Relaxed structures: TiWS2Te2

A uniaxial stress strained TiWS2Te2 along [11-20]. Positive strain is tensile. Indices refer to the conventional cell of the ordered crystal (P-6m2). The atoms and the rest of the lattice relaxed, so that the only stress is the imposed one.

TiWS2Te2 (P-6m2), spin-polarized, relaxed in r2SCAN+rVV10 (our DFT code):
{"group": "P-6m2", "cell": {"a": 3.438, "c": 13.081}, "sites": [["S", "2h", "1/3", "2/3", 0.1127], ["Te", "2g", 0, 0, 0.3589], ["Ti", "1a", 0, 0, 0], ["W", "1d", "1/3", "2/3", 0.5]]}

TiWS2Te2 (P-6m2), spin-polarized, relaxed in rVV10 (our DFT code):
{"group": "P-6m2", "cell": {"a": 3.491, "c": 12.886}, "sites": [["S", "2h", "1/3", "2/3", 0.1149], ["Te", "2g", 0, 0, 0.3543], ["Ti", "1a", 0, 0, 0], ["W", "1d", "1/3", "2/3", 0.5]]}

TiWS2Te2 (P-6m2), spin-polarized, relaxed in optPBE-vdW (VASP):
{"group": "P-6m2", "cell": {"a": 3.475, "c": 13.317}, "sites": [["S", "2h", "1/3", "2/3", 0.1117], ["Te", "2g", 0, 0, 0.3594], ["Ti", "1a", 0, 0, 0], ["W", "1d", "1/3", "2/3", 0.5]]}

TiWS2Te2 (P-6m2), -2% uniaxial strain along [11-20], spin-polarized, relaxed in r2SCAN+rVV10 (our DFT code):
{"group": "Amm2", "cell": {"a": 13.154, "b": 3.369, "c": 5.982}, "sites": [["S", "4c", 0.1126, 0, 0.6693], ["Te", "4c", 0.3586, 0, 0.9972], ["Ti", "2a", 0, 0, 0.0011], ["W", "2b", 0.5, 0, 0.6659]]}

TiWS2Te2 (P-6m2), -2% uniaxial strain along [11-20], spin-polarized, relaxed in rVV10 (our DFT code):
{"group": "Amm2", "cell": {"a": 13.116, "b": 3.421, "c": 6.062}, "sites": [["S", "4c", 0.1139, 0, 0.6694], ["Te", "4c", 0.3553, 0, 0.9969], ["Ti", "2a", 0, 0, 0.0018], ["W", "2b", 0.5, 0, 0.6656]]}

TiWS2Te2 (P-6m2), -2% uniaxial strain along [11-20], spin-polarized, relaxed in optB88-vdW (VASP):
{"group": "Amm2", "cell": {"a": 13.123, "b": 3.395, "c": 6.028}, "sites": [["S", "4c", 0.1134, 0, 0.6696], ["Te", "4c", 0.3561, 0, 0.9968], ["Ti", "2a", 0, 0, 0.0015], ["W", "2b", 0.5, 0, 0.6656]]}

TiWS2Te2 (P-6m2), -1% uniaxial strain along [11-20], spin-polarized, relaxed in r2SCAN+rVV10 (our DFT code):
{"group": "Amm2", "cell": {"a": 13.108, "b": 3.403, "c": 5.97}, "sites": [["S", "4c", 0.1127, 0, 0.6679], ["Te", "4c", 0.3586, 0, 0.9987], ["Ti", "2a", 0, 0, 0.0004], ["W", "2b", 0.5, 0, 0.6664]]}

TiWS2Te2 (P-6m2), -1% uniaxial strain along [11-20], spin-polarized, relaxed in rVV10 (our DFT code):
{"group": "Amm2", "cell": {"a": 13.086, "b": 3.456, "c": 6.049}, "sites": [["S", "4c", 0.1139, 0, 0.6678], ["Te", "4c", 0.3555, 0, 0.9987], ["Ti", "2a", 0, 0, 0.0007], ["W", "2b", 0.5, 0, 0.6663]]}

TiWS2Te2 (P-6m2), -1% uniaxial strain along [11-20], spin-polarized, relaxed in optB88-vdW (VASP):
{"group": "Amm2", "cell": {"a": 13.098, "b": 3.43, "c": 6.014}, "sites": [["S", "4c", 0.1134, 0, 0.6682], ["Te", "4c", 0.3566, 0, 0.9983], ["Ti", "2a", 0, 0, 0.0008], ["W", "2b", 0.5, 0, 0.6661]]}

TiWS2Te2 (P-6m2), +1% uniaxial strain along [11-20], spin-polarized, relaxed in r2SCAN+rVV10 (our DFT code):
{"group": "Amm2", "cell": {"a": 13.061, "b": 3.472, "c": 5.938}, "sites": [["S", "4c", 0.1127, 0, 0.3346], ["Te", "4c", 0.359, 0, 0.9989], ["Ti", "2a", 0, 0, 0.9996], ["W", "2b", 0.5, 0, 0.3333]]}

TiWS2Te2 (P-6m2), +1% uniaxial strain along [11-20], spin-polarized, relaxed in rVV10 (our DFT code):
{"group": "Amm2", "cell": {"a": 12.838, "b": 3.525, "c": 6.036}, "sites": [["S", "4c", 0.115, 0, 0.3346], ["Te", "4c", 0.3543, 0, 0.9985], ["Ti", "2a", 0, 0, 0.0008], ["W", "2b", 0.5, 0, 0.3329]]}

TiWS2Te2 (P-6m2), +1% uniaxial strain along [11-20], spin-polarized, relaxed in optB88-vdW (VASP):
{"group": "Amm2", "cell": {"a": 12.835, "b": 3.499, "c": 5.998}, "sites": [["S", "4c", 0.1146, 0, 0.3343], ["Te", "4c", 0.3551, 0, 0.9989], ["Ti", "2a", 0, 0, 0.0003], ["W", "2b", 0.5, 0, 0.3332]]}

TiWS2Te2 (P-6m2), +2% uniaxial strain along [11-20], spin-polarized, relaxed in r2SCAN+rVV10 (our DFT code):
{"group": "Amm2", "cell": {"a": 13.037, "b": 3.506, "c": 5.924}, "sites": [["S", "4c", 0.1127, 0, 0.336], ["Te", "4c", 0.3592, 0, 0.9975], ["Ti", "2a", 0, 0, 0], ["W", "2b", 0.5, 0, 0.3329]]}

TiWS2Te2 (P-6m2), +2% uniaxial strain along [11-20], spin-polarized, relaxed in rVV10 (our DFT code):
{"group": "Amm2", "cell": {"a": 12.798, "b": 3.56, "c": 6.023}, "sites": [["S", "4c", 0.115, 0, 0.3352], ["Te", "4c", 0.3544, 0, 0.9982], ["Ti", "2a", 0, 0, 0.9996], ["W", "2b", 0.5, 0, 0.3336]]}

TiWS2Te2 (P-6m2), +2% uniaxial strain along [11-20], spin-polarized, relaxed in optB88-vdW (VASP):
{"group": "Amm2", "cell": {"a": 12.787, "b": 3.534, "c": 5.985}, "sites": [["S", "4c", 0.1147, 0, 0.335], ["Te", "4c", 0.3551, 0, 0.9986], ["Ti", "2a", 0, 0, 0.9991], ["W", "2b", 0.5, 0, 0.3339]]}

TiWS2Te2 (P-6m2), +2% uniaxial strain along [11-20], spin-polarized, relaxed in optPBE-vdW (VASP):
{"group": "Amm2", "cell": {"a": 13.273, "b": 3.545, "c": 5.988}, "sites": [["S", "4c", 0.1116, 0, 0.3364], ["Te", "4c", 0.3597, 0, 0.9971], ["Ti", "2a", 0, 0, 0.0004], ["W", "2b", 0.5, 0, 0.3326]]}

TiWS2Te2 (P-6m2), +2% uniaxial strain along [11-20], other dimensions held, spin-polarized, relaxed in r2SCAN+rVV10 (our DFT code):
{"group": "Amm2", "cell": {"a": 13.081, "b": 3.506, "c": 5.954}, "sites": [["S", "4c", 0.1122, 0, 0.3361], ["Te", "4c", 0.3599, 0, 0.9975], ["Ti", "2a", 0, 0, 0.0003], ["W", "2b", 0.5, 0, 0.3325]]}

TiWS2Te2 (P-6m2), +2% uniaxial strain along [11-20], other dimensions held, spin-polarized, relaxed in rVV10 (our DFT code):
{"group": "Amm2", "cell": {"a": 12.892, "b": 3.56, "c": 6.046}, "sites": [["S", "4c", 0.1143, 0, 0.335], ["Te", "4c", 0.3555, 0, 0.9984], ["Ti", "2a", 0, 0, 0.9997], ["W", "2b", 0.5, 0, 0.3335]]}

TiWS2Te2 (P-6m2), +2% uniaxial strain along [11-20], other dimensions held, spin-polarized, relaxed in optB88-vdW (VASP):
{"group": "Amm2", "cell": {"a": 12.987, "b": 3.534, "c": 6.0}, "sites": [["S", "4c", 0.1133, 0, 0.3345], ["Te", "4c", 0.3571, 0, 0.9991], ["Ti", "2a", 0, 0, 0.9987], ["W", "2b", 0.5, 0, 0.3341]]}
